Relaxed structures: WTe2

In a sheet of WTe2, a fraction x of the Te atoms was replaced by S. Every composition used one cell of 9 atoms with 6 of these sites, and the atoms and the in-plane lattice relaxed.

A sheet of WTe2, relaxed in PBEsol (GPAW):
9
Lattice="0 6.0403 0 -5.2311 -3.0202 0 0 0 16.6455" pbc="T T F"
Te -3.487 -2.013 6.512
Te -1.744 1.007 6.512
Te 0 4.027 6.512
W -1.744 -1.007 8.323
W -3.487 2.013 8.323
W 0 2.013 8.323
Te -3.487 -2.013 10.134
Te -1.744 1.007 10.134
Te 0 4.027 10.134

A sheet of WTe2, relaxed in PBE (CP2K):
9
Lattice="0 6.2103 0 -5.3783 -3.1052 0 0 0 16.6455" pbc="T T F"
Te -3.586 -2.07 6.507
Te -1.793 1.035 6.507
Te 0 4.14 6.507
W -1.793 -1.035 8.323
W -3.586 2.07 8.323
W 0 2.07 8.323
Te -3.586 -2.07 10.139
Te -1.793 1.035 10.139
Te 0 4.14 10.139

A sheet of W3Te4S2, relaxed in PBEsol (GPAW):
9
Lattice="0 5.8215 0 -5.0416 -2.9108 0 0 0 16.4771" pbc="T T F"
Te -1.681 0.97 6.292
Te -3.361 -1.941 6.447
S 0 3.881 6.774
W -1.595 -0.921 8.239
W -3.361 1.842 8.239
W -0.085 1.99 8.239
S -1.681 0.97 9.703
Te -3.361 -1.941 10.03
Te 0 3.881 10.185

A sheet of W3Te2S4, relaxed in PBEsol (GPAW):
9
Lattice="0 5.6077 0 -4.8564 -2.8038 0 0 0 16.3129" pbc="T T F"
Te -1.619 0.935 6.206
S -3.238 -1.869 6.609
S 0 3.738 6.679
W -4.828 -0.951 8.156
W -1.647 -0.951 8.156
W -3.238 1.902 8.156
S -1.619 0.935 9.634
S -3.238 -1.869 9.704
Te 0 3.738 10.107

A sheet of W3Te2S4, relaxed in r2SCAN (VASP):
9
Lattice="0 5.6896 0 -4.9274 -2.8448 0 0 0 16.3129" pbc="T T F"
Te -1.642 0.948 6.208
S -3.285 -1.897 6.619
S 0 3.793 6.7
W -4.894 -0.967 8.156
W -1.676 -0.967 8.156
W -3.285 1.935 8.156
S -1.642 0.948 9.613
S -3.285 -1.897 9.694
Te 0 3.793 10.105

A sheet of W3Te2S4, relaxed in PBE (CP2K):
9
Lattice="0 5.6967 0 -4.9334 -2.8483 0 0 0 16.3129" pbc="T T F"
Te -1.644 0.949 6.173
S -3.289 -1.899 6.612
S 0 3.798 6.694
W -4.9 -0.969 8.156
W -1.678 -0.969 8.156
W -3.289 1.938 8.156
S -1.644 0.949 9.619
S -3.289 -1.899 9.701
Te 0 3.798 10.139

A sheet of W3TeS5, relaxed in PBEsol (GPAW):
9
Lattice="0 5.5282 0 -4.7876 -2.7641 0 0 0 16.2307" pbc="T T F"
Te -3.192 -1.843 6.209
S -1.596 0.921 6.614
S 0 3.685 6.614
W -1.57 -0.907 8.161
W -3.192 1.813 8.161
W -0.026 1.857 8.161
S -3.192 -1.843 9.665
S -1.596 0.921 9.727
S 0 3.685 9.727
